Relaxed structures: YCr2Si2

Biaxial strain was applied to YCr2Si2 in the (001) plane. Positive strain is tensile. The atoms and the rest of the lattice relaxed, so that the only stress is the imposed one.

YCr2Si2 (I4/mmm), spin-polarized, unstable to distortion according to a learned potential, relaxed in PBEsol (VASP):
{"group": "I4/mmm", "cell": {"a": 3.859, "c": 10.557}, "sites": [["Cr", "4d", 0, 0.5, 0.25], ["Si", "4e", 0, 0, 0.3852], ["Y", "2a", 0, 0, 0]]}

YCr2Si2 (I4/mmm), spin-polarized, unstable to distortion according to a learned potential, relaxed in AM05 (Quantum ESPRESSO):
{"group": "I4/mmm", "cell": {"a": 3.852, "c": 10.554}, "sites": [["Cr", "4d", 0, 0.5, 0.25], ["Si", "4e", 0, 0, 0.3852], ["Y", "2a", 0, 0, 0]]}

YCr2Si2 (I4/mmm), spin-polarized, unstable to distortion according to a learned potential, relaxed in TM (VASP):
{"group": "I4/mmm", "cell": {"a": 3.881, "c": 10.586}, "sites": [["Cr", "4d", 0, 0.5, 0.25], ["Si", "4e", 0, 0, 0.3865], ["Y", "2a", 0, 0, 0]]}

YCr2Si2 (I4/mmm), -2% biaxial strain in the (001) plane, spin-polarized, relaxed in PBEsol (VASP):
{"group": "I4/mmm", "cell": {"a": 3.782, "c": 10.698}, "sites": [["Cr", "4d", 0, 0.5, 0.25], ["Si", "4e", 0, 0, 0.3862], ["Y", "2a", 0, 0, 0]]}

YCr2Si2 (I4/mmm), -2% biaxial strain in the (001) plane, spin-polarized, relaxed in TM (VASP):
{"group": "I4/mmm", "cell": {"a": 3.803, "c": 10.715}, "sites": [["Cr", "4d", 0, 0.5, 0.25], ["Si", "4e", 0, 0, 0.3874], ["Y", "2a", 0, 0, 0]]}

YCr2Si2 (I4/mmm), -1% biaxial strain in the (001) plane, spin-polarized, relaxed in PBEsol (VASP):
{"group": "I4/mmm", "cell": {"a": 3.821, "c": 10.624}, "sites": [["Cr", "4d", 0, 0.5, 0.25], ["Si", "4e", 0, 0, 0.3857], ["Y", "2a", 0, 0, 0]]}

YCr2Si2 (I4/mmm), -1% biaxial strain in the (001) plane, spin-polarized, relaxed in TM (VASP):
{"group": "I4/mmm", "cell": {"a": 3.842, "c": 10.649}, "sites": [["Cr", "4d", 0, 0.5, 0.25], ["Si", "4e", 0, 0, 0.387], ["Y", "2a", 0, 0, 0]]}

YCr2Si2 (I4/mmm), +1% biaxial strain in the (001) plane, spin-polarized, relaxed in PBEsol (VASP):
{"group": "I4/mmm", "cell": {"a": 3.898, "c": 10.489}, "sites": [["Cr", "4d", 0, 0.5, 0.25], ["Si", "4e", 0, 0, 0.3846], ["Y", "2a", 0, 0, 0]]}

YCr2Si2 (I4/mmm), +1% biaxial strain in the (001) plane, spin-polarized, relaxed in TM (VASP):
{"group": "I4/mmm", "cell": {"a": 3.92, "c": 10.525}, "sites": [["Cr", "4d", 0, 0.5, 0.25], ["Si", "4e", 0, 0, 0.386], ["Y", "2a", 0, 0, 0]]}

YCr2Si2 (I4/mmm), +2% biaxial strain in the (001) plane, spin-polarized, relaxed in PBEsol (VASP):
{"group": "I4/mmm", "cell": {"a": 3.936, "c": 10.425}, "sites": [["Cr", "4d", 0, 0.5, 0.25], ["Si", "4e", 0, 0, 0.384], ["Y", "2a", 0, 0, 0]]}

YCr2Si2 (I4/mmm), +2% biaxial strain in the (001) plane, spin-polarized, relaxed in AM05 (Quantum ESPRESSO):
{"group": "I4/mmm", "cell": {"a": 3.929, "c": 10.424}, "sites": [["Cr", "4d", 0, 0.5, 0.25], ["Si", "4e", 0, 0, 0.384], ["Y", "2a", 0, 0, 0]]}

YCr2Si2 (I4/mmm), +2% biaxial strain in the (001) plane, spin-polarized, relaxed in TM (VASP):
{"group": "I4/mmm", "cell": {"a": 3.959, "c": 10.466}, "sites": [["Cr", "4d", 0, 0.5, 0.25], ["Si", "4e", 0, 0, 0.3855], ["Y", "2a", 0, 0, 0]]}

YCr2Si2 (I4/mmm), +2% biaxial strain in the (001) plane, other dimensions held, spin-polarized, relaxed in PBEsol (VASP):
{"group": "I4/mmm", "cell": {"a": 3.936, "c": 10.555}, "sites": [["Cr", "4d", 0, 0.5, 0.25], ["Si", "4e", 0, 0, 0.3842], ["Y", "2a", 0, 0, 0]]}

YCr2Si2 (I4/mmm), +2% biaxial strain in the (001) plane, other dimensions held, spin-polarized, relaxed in TM (VASP):
{"group": "I4/mmm", "cell": {"a": 3.959, "c": 10.586}, "sites": [["Cr", "4d", 0, 0.5, 0.25], ["Si", "4e", 0, 0, 0.3859], ["Y", "2a", 0, 0, 0]]}
